Relaxed structures: W3MoS4Se4

One point defect at a time was put into W3MoS4Se4: Se vacancy (site 1 of 4); Se-on-W antisite (site 1 of 3). The perfect cell has 24 atoms. Its lattice was held, and the atoms relaxed.

W3MoS4Se4 (Pm), relaxed in PBE+D3(BJ) (VASP):
{"group": "Pm", "cell": {"a": 5.563, "b": 3.216, "c": 12.494, "beta": 90.05}, "sites": [["Mo", "1b", 0.3326, 0.5, 0.7574], ["S", "1a", 0.1663, 0, 0.8801], ["S", "1a", 0.8332, 0, 0.1247], ["S", "1b", 0.3337, 0.5, 0.3703], ["S", "1b", 0.6683, 0.5, 0.8803], ["Se", "1a", 0.1681, 0, 0.6197], ["Se", "1a", 0.8329, 0, 0.3857], ["Se", "1b", 0.3323, 0.5, 0.109], ["Se", "1b", 0.6652, 0.5, 0.6202], ["W", "1a", 0.1665, 0, 0.2476], ["W", "1a", 0.8346, 0, 0.7574], ["W", "1b", 0.6663, 0.5, 0.2474]]}

A neutral Se vacancy (site 1 of 4) in W3MoS4Se4 (Pm), 24-atom cell, relaxed in PBE+D3(BJ) (VASP):
23
Lattice="-5.5633 3.2157 0.0026 5.5633 3.2157 -0.0026 0.0059 -3.2157 -12.4943" pbc="T T T"
S 1.9 -1.58 -10.974
S -0.892 0 -11.017
S 4.629 0 -10.968
S 1.9 1.58 -10.974
W 0.898 0 -9.465
Mo -1.783 1.555 -9.451
Mo 3.78 1.661 -9.453
W 0.946 3.216 -9.454
Se -3.68 1.604 -7.745
Se 1.883 1.612 -7.748
Se -0.894 3.216 -7.732
Se 0.898 0 -4.834
Se 0.909 3.216 -4.828
S -1.879 1.607 -4.634
S 3.685 1.608 -4.636
W -0.951 0 -3.1
W -3.731 1.61 -3.1
W 1.833 1.606 -3.102
W -0.949 3.216 -3.102
S -4.66 3.216 -1.564
S 0.906 3.216 -1.569
Se -1.873 1.609 -1.37
Se -1.873 4.823 -1.37

A neutral Se-on-W antisite (site 1 of 3) in W3MoS4Se4 (Pm), 24-atom cell, relaxed in PBE+D3(BJ) (VASP):
24
Lattice="-5.5633 3.2157 0.0026 5.5633 3.2157 -0.0026 0.0059 -3.2157 -12.4943" pbc="T T T"
S 1.872 -1.61 -11.004
S -0.898 0 -10.996
S 4.665 0 -10.997
S 1.872 1.61 -11.004
W 0.951 0 -9.466
Mo -1.825 1.608 -9.466
Mo 3.738 1.608 -9.468
W 0.948 3.216 -9.467
Se -0.906 0 -7.747
Se -3.674 1.607 -7.747
Se 1.889 1.608 -7.75
Se -0.91 3.216 -7.744
Se 0.974 0 -4.847
Se 0.989 3.216 -4.81
S 3.735 1.497 -4.673
S -1.828 1.719 -4.67
W 1.892 1.537 -3.102
W -3.672 1.679 -3.1
W -0.862 3.216 -3.101
Se 4.017 3.216 -3.017
S -4.638 3.216 -1.623
S 0.982 3.216 -1.58
Se -1.84 1.726 -1.278
Se -1.84 4.706 -1.278
